Relaxed structures: NiZnC4N4

In NiZnC4N4 at 3 GPa, every Ni atom was replaced by Pd or Pt. Each began in the structure of NiZnC4N4, and the atoms and the lattice relaxed at 3 GPa within its symmetry.

NiZnC4N4 (P42/mcm), at 3 GPa, relaxed in r2SCAN (VASP):
{"group": "P4_2/mcm", "cell": {"a": 4.823, "c": 13.858}, "sites": [["C", "8o", 0.3203, 0.3203, 0.0958], ["N", "8o", 0.2175, 0.2175, 0.1624], ["Ni", "2c", 0.5, 0.5, 0], ["Zn", "2b", 0, 0, 0.25]]}

PdZnC4N4 (P42/mcm), at 3 GPa, relaxed in r2SCAN (VASP):
{"group": "P4_2/mcm", "cell": {"a": 4.818, "c": 14.637}, "sites": [["C", "8o", 0.3096, 0.3096, 0.0998], ["N", "8o", 0.2152, 0.2152, 0.1656], ["Pd", "2c", 0.5, 0.5, 0], ["Zn", "2b", 0, 0, 0.25]]}

PdZnC4N4 (P42/mcm), at 3 GPa, relaxed in PBEsol (VASP):
{"group": "P4_2/mcm", "cell": {"a": 4.865, "c": 14.433}, "sites": [["C", "8o", 0.3117, 0.3117, 0.0999], ["N", "8o", 0.2129, 0.2129, 0.1654], ["Pd", "2c", 0.5, 0.5, 0], ["Zn", "2b", 0, 0, 0.25]]}

PtZnC4N4 (P42/mcm), at 3 GPa, relaxed in r2SCAN (VASP):
{"group": "P4_2/mcm", "cell": {"a": 4.837, "c": 14.584}, "sites": [["C", "8o", 0.3097, 0.3097, 0.0997], ["N", "8o", 0.2143, 0.2143, 0.1653], ["Pt", "2c", 0.5, 0.5, 0], ["Zn", "2b", 0, 0, 0.25]]}

PtZnC4N4 (P42/mcm), at 3 GPa, relaxed in PBEsol (VASP):
{"group": "P4_2/mcm", "cell": {"a": 4.892, "c": 14.391}, "sites": [["C", "8o", 0.3112, 0.3112, 0.1001], ["N", "8o", 0.2118, 0.2118, 0.1653], ["Pt", "2c", 0.5, 0.5, 0], ["Zn", "2b", 0, 0, 0.25]]}
